Computed properties of PdPtGe (P4/nmm)

PdPtGe was modelled from PdNiGe (P4/nmm) by replacing Ni by Pt.

How was it computed?
Our DFT code relaxed the cell in r2SCAN, with our DFT code's soft PAW datasets, plane waves to 500 eV, Gaussian smearing of 0.1 eV. A copy was also relaxed with PBEsol (our DFT code).

Computing times, on virtual CPUs of a shared AMD EPYC server
Method | k-points | One run
r2SCAN (our DFT code) | 11×11×6 | 44 s on 1 CPU
PBEsol (our DFT code) | 11×11×6 | 28 s on 1 CPU
SCAN (VASP) | 11×11×6 | not given
MS-PBEl (VASP) | 11×11×6 | not given
HSE06 (our DFT code) | 9×9×5 | 30 s on 6 CPUs
HSE12s+SOC (our DFT code) | 9×9×5 | 2.9 min on 16 CPUs
PBEsol+DMFT (w2dynamics) | 12×12×8 | not given
One run is the wall time to compute the 6-atom cell from scratch, at fixed geometry with those k-points, plus any analysis of its bands, orbitals and charges, which differs between methods. DMFT's k-points and times are for primitive cells, which can have fewer atoms, and one run covers its bands and all the iterations of its loop.

The plasma energy is the unscreened one, from the bands' slopes on the Fermi surface, which was sampled on a fine grid of its own, and not on the k-mesh. It is not the plasmon's energy, which is shifted by transitions between bands. Among metals that have been measured, Drude fits to optical data mostly come within 10% of such values for simple and noble metals. They are up to about 40% lower for transition metals and their compounds, and lower still for strongly correlated ones. The mean over directions is a root mean square. Spin-orbit coupling can matter with Pt: in tests on metals with 5d elements, it lowered the plasma energy by 5% typically and 17% at most. The product ρλ of resistivity and mean free path follows from the Fermi surface alone, which was sampled on a fine grid of its own, and not on the k-mesh. It assumes one mean free path λ for all electrons, and gives neither ρ nor λ by itself. The smaller it is, the less resistivity a thin film's or wire's surfaces add. As a guide to real films it is rough: among metals that have been measured, fits to resistivity against thickness match it for some, and are larger for most, at times tenfold. The mean over directions is a harmonic one, and can be far from the value in any one direction: here the values in the basal plane and along c differ by a factor of up to 2.1. Spin-orbit coupling can matter with Pt: in tests on W and Pt, it raised ρλ by 10 to 25%.

What does the calculation predict?
Property | r2SCAN | PBEsol
Formation energy (eV/atom) | −0.465 | −0.477
Volume per atom (Å³) | 15.89 | 15.58
Drude plasma energy (mean over directions), in eV | 3.07 | 3.15
Resistivity times mean free path, ρλ (mean over directions), in 10⁻¹⁶ Ω m² | 33.4 | 31.2

It has no band gap in r2SCAN. It has none in HSE06 or HSE12s+SOC either. Dynamical mean-field theory (PBEsol+DMFT in w2dynamics; U = 5.1 eV and J = 0.7 eV on Pd d) describes the paramagnet at 600 K. Such results depend on U and J. The paramagnet is a Fermi liquid. It has a mass enhancement of 1.0 and no large unscreened d moment.

What is known of its stability?
At 0 K, PBEsol in the program VASP finds no imaginary vibration at the zone centre, though the machine-learned potential SevenNet-0 finds it unstable against strain.

Where are the atoms?
The crystal is tetragonal (P4/nmm). Its primitive cell in JSON:
{"lattice_angstrom": [[3.8618, 0.0, 0.0], [0.0, 3.8618, 0.0], [0.0, 0.0, 6.3918]], "species": ["Pt", "Pt", "Ge", "Ge", "Pd", "Pd"], "fractional": [[0.0, 0.0, 0.0], [0.5, 0.5, 0.0], [0.5, 0.0, 0.7412], [0.0, 0.5, 0.2588], [0.5, 0.0, 0.3672], [0.0, 0.5, 0.6328]]}